TaWSe4 (Pmmn)

The starting structure is that of WSe2 (P6_3/mmc), with 1/2 of the W replaced by Ta in one ordered arrangement.

VASP relaxed the cell in PBE+D3(BJ), with PBE PAW potentials (Se, Ta_pv, W_sv), a 450 eV cutoff, Gaussian smearing of 0.1 eV. That geometry also served for r2SCAN (GPAW).

Computing times, on virtual CPUs of a shared server
Method | k-points | One run
PBE+D3(BJ) (VASP) | 9×2×5 | not given
r2SCAN (GPAW) | 9×2×5 | 3 min on 8 CPUs
One run is the wall time to compute the 12-atom cell from scratch, at fixed geometry with those k-points, plus any analysis of its bands, orbitals and charges, which differs between methods.

The density of states is a broadened average over interpolated bands, and can be 20% or more from the value at the Fermi level itself. The orbitals' densities at the program's own Fermi level add up to more than the PBE+D3(BJ) density of states. Two such values in three are over 10% too low, and some by half.

The crystal is orthorhombic, Pmmn (No. 59, origin choice 1), with a = 3.349 Å, b = 12.682 Å, c = 5.808 Å. Its sites are Se 4e (0, 0.1304, 0.419), 4e (0, 0.3648, 0.086); Ta 2a (0, 0, 0.075); W 2b (0, 1/2, 0.410).

Property | PBE+D3(BJ) | r2SCAN
Formation energy (eV/atom) | −0.668 | n/a
Volume per atom (Å³) | 20.55 | n/a
Density of states within 0.4 eV of E_F (states/eV per atom) | 0.45 | 0.41

It has no band gap in PBE+D3(BJ), and the states at the Fermi level are mainly W d, Ta d and Se p.